Computed properties of MgH2WO5 (P-1)

This crystal was derived from MgH2MoO5 (P-1) by replacing Mo by W.

How was it computed?
We optimised the atoms and lattice with plane-wave PBEsol in VASP, keeping the symmetry. We then ran the hybrid PBE0@PBE (GPAW) and r2SCAN (VASP) on the result. For comparison we relaxed it with the machine-learned potential PET-OMAD-S.

Computing times, on virtual CPUs of a shared server
Method | k-points | One run
PBEsol (VASP) | 4×4×3 | not given
r2SCAN (VASP) | 4×4×3 | not given
PBE0@PBE (GPAW) | 2×2×2 | 3 min on 4 CPUs
PET-OMAD-S | n/a | under 1 s on 1 CPU
One run is the wall time to compute the 18-atom cell from scratch, at fixed geometry with those k-points, plus any analysis of its bands, orbitals and charges, which differs between methods.

Spin-orbit coupling is left out of the properties listed below, though the crystal holds W.

Where are the atoms?
data_MgH2WO5
_symmetry_space_group_name_H-M 'P-1'
_symmetry_Int_Tables_number 2
_cell_length_a 5.677
_cell_length_b 5.826
_cell_length_c 6.881
_cell_angle_alpha 100.25
_cell_angle_beta 96.11
_cell_angle_gamma 105.84
loop_
_atom_site_label
_atom_site_fract_x
_atom_site_fract_y
_atom_site_fract_z
H1 0.0799 0.6018 0.1879
H2 0.8715 0.3508 0.1848
O1 0.3871 0.3599 0.1245
O2 0.3487 0.8527 0.1749
O3 0.3352 0.2237 0.5037
O4 0.9106 0.0295 0.1891
O5 0.09 0.4695 0.7852
Mg1 0.3596 0.293 0.8052
W1 0.2454 0.1152 0.2437

Mg has 6 O at 2.02 to 2.14 Å; W has 4 O at 1.76 to 1.81 Å.

What does the calculation predict?
Property | Method and value
Band gap (eV) | PBEsol gives 4.65, PBE0@PBE gives 7.25, r2SCAN gives 5.11
Formation energy (eV/atom) | PBEsol gives −2.011
Volume per atom (Å³) | PBEsol gives 11.81, PET-OMAD-S gives 11.87
Bulk modulus (GPa) | PET-OMAD-S gives 53

In PBEsol the gap is indirect; the valence edge is mainly O p; the conduction edge is mainly W d and O p.

What is known of its stability?
At 0 K, PET-OMAD-S finds no imaginary vibration at the zone centre.